Crystal record: Ag2FeVS4 (Amm2)

Ag2FeVS4 was modelled from Ag2FeSnS4 (I-42m) by replacing Sn by V.

How was it computed?
Our DFT code relaxed the cell in PBEsol, with our DFT code's soft PAW datasets, plane waves to 420 eV, Gaussian smearing of 0.1 eV. That geometry also served for TM (VASP). A copy was also relaxed with r2SCAN (our DFT code).

Computing times, on virtual CPUs of a shared AMD EPYC server
Method | k-points | One run
PBEsol (our DFT code) | 5×5×4 | 2.9 min on 1 CPU
r2SCAN (our DFT code) | 5×5×4 | 2.7 min on 2 CPUs
TM (VASP) | 5×5×4 | not given
HSE06 (our DFT code) | 5×5×4 | 99 s on 16 CPUs
HSE06 (VASP) | 3×3×2 | not given
One run is the wall time to compute the 16-atom cell from scratch, at fixed geometry with those k-points, plus any analysis of its bands, orbitals and charges, which differs between methods.

The formation energy's elemental references include the S8 molecule. TM is Tao and Mo's meta-GGA, which comes from an expansion of the density matrix. Bulk Ag2FeVS4 was computed with one antiparallel order, which can lower its symmetry. At its relaxed geometry under PBEsol, the parallel order ends about 80 meV per magnetic atom lower, so the moment, gap and stability given are not the ground state's.

Where are the atoms?
data_Ag2FeVS4
_symmetry_space_group_name_H-M 'Amm2'
_symmetry_Int_Tables_number 38
_cell_length_a 7.482
_cell_length_b 7.461
_cell_length_c 11.375
_cell_angle_alpha 90
_cell_angle_beta 90
_cell_angle_gamma 90
loop_
_atom_site_label
_atom_site_fract_x
_atom_site_fract_y
_atom_site_fract_z
S1 0 0.2523 0.3896
S2 0.244 0 0.6035
S3 0.2492 0 0.1102
Fe1 0 0 0.001
Ag1 0.2553 0.2544 0.25
V1 0 0 0.4945
S4 0.5 0.255 0.396
Fe2 0.5 0 0.5008
V2 0.5 0 0.005

What does the calculation predict?
Property | PBEsol | r2SCAN | TM
Formation energy (eV/atom) | −0.343 | −0.548 | n/a
Spin moment per atom (μB) | 0.11 | 0.14 | 0.12
Volume per atom (Å³) | 19.84 | 21.25 | n/a
Bulk modulus (GPa) | n/a | 66 | n/a

It has no band gap in PBEsol, and the states at the Fermi level are mainly Fe d and V d. PBEsol+DMFT in the program w2dynamics has no result, as it moved more charge than its fixed density allows.

What is known of its stability?
At 0 K, PBEsol finds no imaginary vibration at the zone centre. The machine-learned potential MACE-MPA-0 relaxes the crystal into a higher symmetry, or very nearly so.